Relaxed structures: Cd2HgSe2Te

Films of Cd2HgSe2Te with (11-20) faces were cut to different thicknesses. Each has the bulk's composition, and bare surfaces. Indices refer to the conventional cell of the ordered crystal (P3m1). The in-plane lattice was held at the bulk's, and all atoms relaxed.

Cd2HgSe2Te (P3m1), relaxed in r2SCAN+D3(BJ):
{"group": "P3m1", "cell": {"a": 4.422, "c": 10.805}, "sites": [["Cd", "1a", 0, 0, 0.9853], ["Cd", "1c", "2/3", "1/3", 0.6656], ["Hg", "1b", "1/3", "2/3", 0.3477], ["Se", "1b", "1/3", "2/3", 0.5936], ["Se", "1c", "2/3", "1/3", 0.9113], ["Te", "1a", 0, 0, 0.2466]]}

The (11-20) surface of Cd2HgSe2Te (P3m1), 4.4 Å film, relaxed in r2SCAN:
12
Lattice="10.8742 0 0 0 7.702 0 0 0 15.2036" pbc="T T F"
Te 8.273 3.643 6.063
Se 4.639 1.065 6.358
Se 1.066 6.269 6.393
Cd 10.785 4.076 7.209
Hg 7.087 1.424 7.276
Cd 3.491 6.628 7.298
Cd 3.491 2.777 7.906
Hg 7.087 5.275 7.928
Cd 10.785 0.225 7.995
Se 1.066 2.418 8.811
Se 4.639 4.916 8.845
Te 8.273 7.494 9.141

The (11-20) surface of Cd2HgSe2Te (P3m1), 4.4 Å film, relaxed in PBEsol:
12
Lattice="10.7826 0 0 0 7.6349 0 0 0 15.2036" pbc="T T F"
Te 8.208 3.619 6.082
Se 4.594 1.059 6.352
Se 1.058 6.211 6.38
Cd 10.703 4.034 7.218
Hg 7.02 1.414 7.267
Cd 3.46 6.567 7.298
Cd 3.46 2.75 7.906
Hg 7.02 5.232 7.937
Cd 10.703 0.217 7.986
Se 1.058 2.394 8.824
Se 4.594 4.876 8.851
Te 8.208 7.437 9.122

The (11-20) surface of Cd2HgSe2Te (P3m1), 4.4 Å film, relaxed in r2SCAN+D3(BJ):
12
Lattice="10.8016 0 0 0 7.661 0 0 0 15.2036" pbc="T T F"
Te 8.215 3.622 6.044
Se 4.606 1.063 6.341
Se 1.054 6.245 6.373
Cd 10.714 4.055 7.206
Hg 7.046 1.409 7.278
Cd 3.47 6.59 7.295
Cd 3.47 2.759 7.908
Hg 7.046 5.24 7.926
Cd 10.714 0.224 7.998
Se 1.054 2.414 8.831
Se 4.606 4.893 8.862
Te 8.215 7.453 9.16

The (11-20) surface of Cd2HgSe2Te (P3m1), 6.6 Å film, relaxed in r2SCAN:
18
Lattice="10.8742 0 0 0 7.702 0 0 0 17.4073" pbc="T T F"
Te 8.163 3.896 6.127
Se 4.411 1.237 6.403
Se 1.004 6.377 6.42
Hg 6.948 1.527 6.878
Cd 10.822 4.068 6.951
Cd 3.521 6.578 7.022
Se 1.016 2.426 8.704
Cd 3.718 2.406 8.704
Hg 7.498 4.798 8.704
Se 4.675 4.932 8.704
Cd 0.242 7.522 8.704
Te 8.262 7.571 8.704
Cd 3.521 6.578 10.386
Hg 6.948 1.527 10.529
Cd 10.822 4.068 10.457
Se 4.411 1.237 11.004
Se 1.004 6.377 10.987
Te 8.163 3.896 11.28

The (11-20) surface of Cd2HgSe2Te (P3m1), 6.6 Å film, relaxed in PBEsol:
18
Lattice="10.7826 0 0 0 7.6349 0 0 0 17.4073" pbc="T T F"
Te 8.095 3.867 6.155
Se 4.378 1.229 6.41
Se 0.989 6.325 6.425
Hg 6.897 1.513 6.901
Cd 10.726 4.034 6.984
Cd 3.484 6.528 7.05
Se 1.018 2.391 8.704
Cd 3.696 2.366 8.704
Hg 7.404 4.778 8.704
Se 4.636 4.879 8.704
Cd 0.251 7.442 8.704
Te 8.205 7.5 8.704
Cd 10.726 4.034 10.423
Cd 3.484 6.528 10.358
Hg 6.897 1.513 10.506
Se 4.378 1.229 10.997
Se 0.989 6.325 10.983
Te 8.095 3.867 11.252

The (11-20) surface of Cd2HgSe2Te (P3m1), 6.6 Å film, relaxed in r2SCAN+D3(BJ):
18
Lattice="10.8016 0 0 0 7.661 0 0 0 17.4073" pbc="T T F"
Te 8.099 3.884 6.118
Se 4.373 1.242 6.395
Se 0.992 6.352 6.411
Hg 6.905 1.513 6.878
Cd 10.75 4.044 6.948
Cd 3.503 6.542 7.02
Se 1.006 2.413 8.704
Cd 3.698 2.388 8.704
Hg 7.46 4.75 8.704
Se 4.649 4.905 8.704
Cd 0.248 7.475 8.704
Te 8.207 7.525 8.704
Cd 3.503 6.542 10.387
Hg 6.905 1.513 10.529
Cd 10.75 4.044 10.459
Se 4.373 1.242 11.013
Se 0.992 6.352 10.996
Te 8.099 3.884 11.289

The (11-20) surface of Cd2HgSe2Te (P3m1), 8.8 Å film, relaxed in r2SCAN:
24
Lattice="10.8742 0 0 0 7.702 0 0 0 19.6109" pbc="T T F"
Te 8.237 3.781 5.974
Se 4.459 1.226 6.382
Se 0.977 6.362 6.402
Hg 6.979 1.536 7.012
Cd 10.784 4.093 7.109
Cd 3.439 6.666 7.168
Hg 7.249 5.063 8.217
Cd 0.152 7.627 8.544
Cd 3.709 2.476 8.565
Se 1.028 2.463 8.82
Se 4.587 5.003 8.806
Te 8.208 7.617 8.882
Te 8.208 3.766 10.729
Se 4.587 1.152 10.805
Se 1.028 6.314 10.791
Cd 3.709 6.327 11.046
Cd 0.152 3.776 11.067
Hg 7.249 1.212 11.394
Cd 3.439 2.815 12.443
Cd 10.784 0.242 12.502
Hg 6.979 5.387 12.599
Se 0.977 2.511 13.209
Se 4.459 5.077 13.229
Te 8.237 7.632 13.637

The (11-20) surface of Cd2HgSe2Te (P3m1), 8.8 Å film, relaxed in PBEsol:
24
Lattice="10.7826 0 0 0 7.6349 0 0 0 19.6109" pbc="T T F"
Te 8.166 3.773 6.019
Se 4.412 1.217 6.398
Se 0.968 6.313 6.42
Hg 6.912 1.536 7.019
Cd 10.692 4.062 7.142
Cd 3.409 6.608 7.205
Hg 7.198 4.987 8.296
Cd 3.676 2.447 8.576
Cd 0.156 7.557 8.557
Se 1.019 2.439 8.832
Se 4.552 4.951 8.823
Te 8.143 7.554 8.868
Te 8.143 3.737 10.743
Se 4.552 1.134 10.788
Se 1.019 6.256 10.779
Cd 3.676 6.265 11.035
Cd 0.156 3.739 11.053
Hg 7.198 1.169 11.315
Cd 3.409 2.79 12.406
Cd 10.692 0.245 12.469
Hg 6.912 5.354 12.592
Se 0.968 2.496 13.191
Se 4.412 5.035 13.213
Te 8.166 7.59 13.592

The (11-20) surface of Cd2HgSe2Te (P3m1), 8.8 Å film, relaxed in r2SCAN+D3(BJ):
24
Lattice="10.8016 0 0 0 7.661 0 0 0 19.6109" pbc="T T F"
Te 8.185 3.753 5.961
Se 4.428 1.226 6.377
Se 0.961 6.334 6.394
Hg 6.939 1.52 7.034
Cd 10.713 4.069 7.12
Cd 3.413 6.634 7.178
Hg 7.2 5.042 8.189
Cd 0.149 7.586 8.54
Cd 3.69 2.462 8.563
Se 1.022 2.45 8.833
Se 4.559 4.978 8.814
Te 8.15 7.572 8.909
Te 8.15 3.742 10.702
Se 4.559 1.148 10.797
Se 1.022 6.28 10.778
Cd 3.69 6.293 11.048
Cd 0.149 3.755 11.071
Hg 7.2 1.212 11.422
Cd 3.413 2.803 12.433
Cd 10.713 0.239 12.491
Hg 6.939 5.351 12.577
Se 0.961 2.504 13.217
Se 4.428 5.056 13.234
Te 8.185 7.583 13.65
